Relaxed structures: GaAlPSb

Films of GaAlPSb with (11-20) faces were cut to different thicknesses. Each has the bulk's composition, and bare surfaces. Indices refer to the conventional cell of the ordered crystal (R3m). The in-plane lattice was held at the bulk's, and all atoms relaxed.

The (11-20) surface of GaAlPSb (R3m), 4.1 Å film, relaxed in PBE (VASP):
8
Lattice="7.2163 -0.0017 0 -2.3926 6.7902 0 0 0 15.068" pbc="T T F"
Sb 5.823 0.985 6.026
P 1.007 4.377 6.534
Ga 1.34 6.615 7.236
Al -0.924 3.298 7.313
Ga 2.536 3.22 7.832
Al -2.12 6.693 7.755
P 2.203 0.982 8.535
Sb 4.626 4.38 9.042
